Tetragonal BaSrOTe from first principles

This crystal was built from Ba2OTe (P4/nmm) by making a 1 + 1 superlattice of Ba and Sr (110) planes.

Structure relaxed by HSE06 in the program VASP. Relaxed separately: r2SCAN (VASP) and the machine-learned potential MACE-MPA-0+D3(BJ).

Computing times, on virtual CPUs of a shared Intel Xeon server
Method | k-points | One run
HSE06 (VASP) | 3×3×2 | 4.9 min on 4 CPUs
r2SCAN (VASP) | 5×5×3 | 4.4 min on 1 CPU
SCAN (VASP) | 5×5×3 | 4.9 min on 1 CPU
DSH (VASP) | 3×3×2 | 3.8 min on 4 CPUs
MACE-MPA-0+D3(BJ) | n/a | under 1 s on 1 CPU
One run is the wall time to compute the 8-atom cell from scratch, at fixed geometry with those k-points, plus any analysis of its bands, orbitals and charges, which differs between methods. One run of DSH (VASP) leaves out the run for its permittivity. Semilocal runs correct the energies, forces and stresses of HSE06 (VASP) for a coarse k-mesh, and a single run's time leaves them out.

Spin-orbit coupling is left out of the properties listed below, though the crystal holds Te. The HSE06 k-mesh is coarse, which can put its gap about 0.05 eV off.

The crystal is tetragonal (P4/nmm). Its primitive cell in JSON:
{"lattice_angstrom": [[3.4602, 0.0, 3.4602], [3.4602, 0.0, -3.4602], [0.0, 9.9161, 0.0]], "species": ["O", "O", "Te", "Te", "Sr", "Sr", "Ba", "Ba"], "fractional": [[0.5, 0.0, 0.9237], [0.0, 0.5, 0.0763], [0.5, 0.0, 0.2964], [0.0, 0.5, 0.7036], [0.0, 0.0, 0.0], [0.5, 0.5, 0.0], [0.5, 0.0, 0.674], [0.0, 0.5, 0.326]]}

Method | Band gap (eV) | Formation energy (eV/atom) | Volume per atom (Å³) | Harmonic-mean electron mass (m_e)
HSE06 | 2.54 | −2.379 | 29.68 | 0.357
r2SCAN | 2.03 | −2.520 | 29.82 | 0.367
MACE-MPA-0+D3(BJ) | n/a | −2.322 | 29.27 | n/a

In HSE06 the gap is direct; the valence edge is mainly Te p and O p; the conduction edge is mainly Ba d. Local-orbital WC in the program PySCF disagrees on the band gap, giving 1.35 eV.

At 0 K, MACE-MPA-0+D3(BJ) finds it unstable against strain.